Crystal record: CuAg2Sn4 (C2/m)

This crystal was derived from PdAg2Sn4 (C2/m) by replacing Pd by Cu.

Method
The geometry is from r2SCAN (500 eV cutoff) under symmetry constraints. Values from the hybrid HSE06, PBEsol and the machine-learned potential PET-OMat-S follow a separate relaxation.

Computing times, on virtual CPUs of a shared AMD EPYC server
Method | k-points | One run
r2SCAN | 9×9×7 | 2.4 min on 1 CPU
PBEsol | 9×9×7 | 1.7 min on 1 CPU
r2SCAN+rVV10 | 9×9×7 | 85 s on 1 CPU
HSE06 | 7×7×6 | 56 s on 8 CPUs
PET-OMat-S | n/a | under 1 s on 1 CPU
One run is the wall time to compute the 7-atom cell from scratch, at fixed geometry with those k-points, plus any analysis of its bands, orbitals and charges, which differs between methods.

HSE06 tends to make a metal's bands too wide and its moments too large, so a GGA is often nearer to measurement. The density of states is a broadened average over interpolated bands, and can be 20% or more from the value at the Fermi level itself.

Structure
The crystal is monoclinic (C2/m). Its primitive cell in extended XYZ format, in Å:
7
Lattice="6.4475 -2.1502 -0.0546 6.4475 2.1502 -0.0546 -1.6064 0 5.5939" pbc="T T T"
Cu 0 0 0
Ag 2.139 0 1.863
Ag 9.15 0 3.622
Sn 0.878 0 4.591
Sn 10.41 0 0.894
Sn 4.693 0 3.888
Sn 6.596 0 1.597

Stability
At 0 K, PBEsol finds no imaginary vibration at the zone centre. In r2SCAN it is unstable against its elements.

Properties
Formation energy (eV/atom): r2SCAN gives 0.091, HSE06 gives 0.056, PBEsol gives −0.028, PET-OMat-S gives 0.009
Volume per atom (Å³): r2SCAN gives 22.10, HSE06 gives 22.22, PBEsol gives 21.43, PET-OMat-S gives 22.73
Bulk modulus (GPa): r2SCAN gives 68, HSE06 gives 66, PBEsol gives 76, PET-OMat-S gives 57
Density of states at E_F (states/eV per atom): r2SCAN gives 0.35, HSE06 gives 0.33, PBEsol gives 0.35
Shear modulus (GPa): r2SCAN gives 21, PET-OMat-S gives 13
Debye temperature from elasticity (K): r2SCAN gives 191, PET-OMat-S gives 151
Highest phonon at Γ (cm⁻¹): HSE06 gives 168, PBEsol gives 174, PET-OMat-S gives 163

It has no band gap in r2SCAN. It has none in HSE06 either.